Tetragonal Cu2AlSe2 from first principles

Cu2AlSe2 was modelled from Cu2TlSe2 (I4/mmm) by replacing Tl by Al.

Structure relaxed by PBEsol in the program VASP. Relaxed separately: the machine-learned potential PET-OMat-S.

Computing times, on virtual CPUs of a shared server
Method | k-points | One run
PBEsol (VASP) | 10×10×10 | not given
r2SCAN (GPAW) | 10×10×10 | 14 min on 2 CPUs
PET-OMat-S | n/a | under 1 s on 1 CPU
One run is the wall time to compute the 5-atom cell from scratch, at fixed geometry with those k-points, plus any analysis of its bands, orbitals and charges, which differs between methods.

A machine-learned potential finds that this structure, once disturbed, distorts and gains at least 157 meV per atom. The plasma energy is the unscreened one, from the bands' slopes on the Fermi surface, which was sampled on a fine grid of its own, and not on the k-mesh. It is not the plasmon's energy, which is shifted by transitions between bands. Among metals that have been measured, Drude fits to optical data mostly come within 10% of such values for simple and noble metals. They are up to about 40% lower for transition metals and their compounds, and lower still for strongly correlated ones. The mean over directions is a root mean square. The product ρλ of resistivity and mean free path follows from the Fermi surface alone, which was sampled on a fine grid of its own, and not on the k-mesh. It assumes one mean free path λ for all electrons, and gives neither ρ nor λ by itself. The smaller it is, the less resistivity a thin film's or wire's surfaces add. As a guide to real films it is rough: among metals that have been measured, fits to resistivity against thickness match it for some, and are larger for most, at times tenfold. The mean over directions is a harmonic one.

Formation energy (eV/atom): PBEsol gives −0.065, PET-OMat-S gives −0.041
Volume per atom (Å³): PBEsol gives 17.21, PET-OMat-S gives 17.98
Drude plasma energy (mean over directions), in eV: PBEsol gives 4.26
Resistivity times mean free path, ρλ (mean over directions), in 10⁻¹⁶ Ω m²: PBEsol gives 16.0

It has no band gap in PBEsol, and the states at the Fermi level are mainly Se p and Cu d. Local-orbital BLYP in the program SIESTA disagrees on the volume per atom, giving 22.11 Å³.

At 0 K, PBEsol finds it unstable against strain.

The crystal is tetragonal (I4/mmm). Its primitive cell in extended XYZ format, in Å:
5
Lattice="0 -3.5896 0 -3.5896 0 0 1.7948 -1.7948 -6.6773" pbc="T T T"
Cu -1.795 -3.59 -3.339
Cu 0 -1.795 -3.339
Se 0 -3.59 -5.052
Se -1.795 -1.795 -1.625
Al 0 0 0